Computed properties of Cd4HgS3Te2 (R3m)

The starting structure is that of CdS (F-43m), with 2/5 of the S replaced by Te and 1/5 of the Cd replaced by Hg in one ordered arrangement.

We optimised the atoms and lattice with plane-wave r2SCAN, keeping the symmetry. For comparison we relaxed it with the hybrid HSE06, PBEsol and the machine-learned potential PET-OMat-S.

Computing times, on virtual CPUs of a shared AMD EPYC server
Method | k-points | One run
r2SCAN | 7×7×7 | 4.3 min on 1 CPU
PBEsol | 7×7×7 | 2.5 min on 1 CPU
r2SCAN+D4+SOC | 7×7×7 | 3.2 min on 4 CPUs
HISS | 4×4×4 | 2 min on 4 CPUs
HSE06 | 4×4×4 | 1.9 min on 4 CPUs
PET-OMat-S | n/a | under 1 s on 1 CPU
One run is the wall time to compute the 10-atom cell from scratch, at fixed geometry with those k-points, plus any analysis of its bands, orbitals and charges, which differs between methods. Semilocal runs correct the energies, forces and stresses of HISS and HSE06 for a coarse k-mesh, and a single run's time leaves them out.

Spin-orbit coupling is left out of the properties listed below, though the crystal holds Hg and Te. The formation energy's elemental references include the S8 molecule. The HSE06 k-mesh is coarse, which can put its gap about 0.1 eV off.

Trigonal, R3m (No. 160, hexagonal axes), with a = 4.352 Å, c = 53.405 Å
S 3a (0, 0, 0.9545), 3a (0, 0, 0.7442), 3a (0, 0, 0.3499)
Cd 3a (0, 0, 0.6080), 3a (0, 0, 0.1995), 3a (0, 0, 0.7916), 3a (0, 0, 0.3976)
Te 3a (0, 0, 0.5548), 3a (0, 0, 0.1469)
Hg 3a (0, 0, 0.0029)

Hg has 4 S at 2.59 to 2.62 Å.

Property | r2SCAN | HSE06 | PBEsol | PET-OMat-S
Band gap (eV) | 0.00 | 0.35 | 0.00 | n/a
Formation energy (eV/atom) | −0.557 | −0.558 | −0.408 | −0.428
Volume per atom (Å³) | 29.20 | 29.26 | 28.36 | 30.16
Bulk modulus (GPa) | n/a | n/a | 50 | 42
Harmonic-mean electron mass (m_e) | n/a | 0.101 | n/a | n/a
Harmonic-mean hole mass (m_e) | n/a | 0.25 | n/a | n/a
Shear modulus (GPa) | n/a | n/a | 15 | 14

It has no band gap in r2SCAN. The hybrid HISS in a DFT program disagrees on the band gap, giving 0.65 eV.

At 0 K, r2SCAN finds no imaginary vibration at the zone centre.